Relaxed structures: V2W

In V2W, every W atom was replaced by Mo, Ta or Re. Each began in the structure of V2W, and the atoms and the lattice relaxed within its symmetry.

V2W (P-3m1), relaxed in LDA (GPAW):
{"group": "P-3m1", "cell": {"a": 4.21, "c": 2.641}, "sites": [["V", "2d", "1/3", "2/3", 0.3286], ["W", "1a", 0, 0, 0]]}

V2W (P-3m1), relaxed in TM (VASP):
{"group": "P-3m1", "cell": {"a": 4.283, "c": 2.678}, "sites": [["V", "2d", "1/3", "2/3", 0.3288], ["W", "1a", 0, 0, 0]]}

V2Mo (P-3m1), relaxed in PBEsol (our DFT code):
{"group": "P-3m1", "cell": {"a": 4.207, "c": 2.682}, "sites": [["Mo", "1a", 0, 0, 0], ["V", "2d", "1/3", "2/3", 0.3182]]}

V2Mo (P-3m1), relaxed in LDA (GPAW):
{"group": "P-3m1", "cell": {"a": 4.178, "c": 2.65}, "sites": [["Mo", "1a", 0, 0, 0], ["V", "2d", "1/3", "2/3", 0.3203]]}

V2Mo (P-3m1), relaxed in TM (VASP):
{"group": "P-3m1", "cell": {"a": 4.248, "c": 2.696}, "sites": [["Mo", "1a", 0, 0, 0], ["V", "2d", "1/3", "2/3", 0.3212]]}

V2Ta (P-3m1), relaxed in r2SCAN (our DFT code):
{"group": "P-3m1", "cell": {"a": 4.34, "c": 2.753}, "sites": [["Ta", "1a", 0, 0, 0], ["V", "2d", "1/3", "2/3", 0.3551]]}

V2Ta (P-3m1), relaxed in PBEsol (our DFT code):
{"group": "P-3m1", "cell": {"a": 4.314, "c": 2.724}, "sites": [["Ta", "1a", 0, 0, 0], ["V", "2d", "1/3", "2/3", 0.3504]]}

V2Ta (P-3m1), relaxed in LDA (GPAW):
{"group": "P-3m1", "cell": {"a": 4.267, "c": 2.707}, "sites": [["Ta", "1a", 0, 0, 0], ["V", "2d", "1/3", "2/3", 0.3479]]}

V2Ta (P-3m1), relaxed in TM (VASP):
{"group": "P-3m1", "cell": {"a": 4.35, "c": 2.737}, "sites": [["Ta", "1a", 0, 0, 0], ["V", "2d", "1/3", "2/3", 0.3558]]}

V2Re (P-3m1), relaxed in PBEsol (our DFT code):
{"group": "P-3m1", "cell": {"a": 4.192, "c": 2.635}, "sites": [["Re", "1a", 0, 0, 0], ["V", "2d", "1/3", "2/3", 0.3307]]}

V2Re (P-3m1), relaxed in LDA (GPAW):
{"group": "P-3m1", "cell": {"a": 4.162, "c": 2.611}, "sites": [["Re", "1a", 0, 0, 0], ["V", "2d", "1/3", "2/3", 0.3313]]}

V2Re (P-3m1), relaxed in TM (VASP):
{"group": "P-3m1", "cell": {"a": 4.223, "c": 2.639}, "sites": [["Re", "1a", 0, 0, 0], ["V", "2d", "1/3", "2/3", 0.329]]}

V2Ta (P-3m1), held on the lattice of V2W, relaxed in r2SCAN (our DFT code):
{"group": "P-3m1", "cell": {"a": 4.259, "c": 2.7}, "sites": [["Ta", "1a", 0, 0, 0], ["V", "2d", "1/3", "2/3", 0.3518]]}

V2Ta (P-3m1), held on the lattice of V2W, relaxed in PBEsol (our DFT code):
{"group": "P-3m1", "cell": {"a": 4.245, "c": 2.665}, "sites": [["Ta", "1a", 0, 0, 0], ["V", "2d", "1/3", "2/3", 0.3479]]}

V2Ta (P-3m1), held on the lattice of V2W, relaxed in LDA (GPAW):
{"group": "P-3m1", "cell": {"a": 4.21, "c": 2.641}, "sites": [["Ta", "1a", 0, 0, 0], ["V", "2d", "1/3", "2/3", 0.3452]]}

V2Ta (P-3m1), held on the lattice of V2W, relaxed in TM (VASP):
{"group": "P-3m1", "cell": {"a": 4.285, "c": 2.676}, "sites": [["Ta", "1a", 0, 0, 0], ["V", "2d", "1/3", "2/3", 0.3586]]}
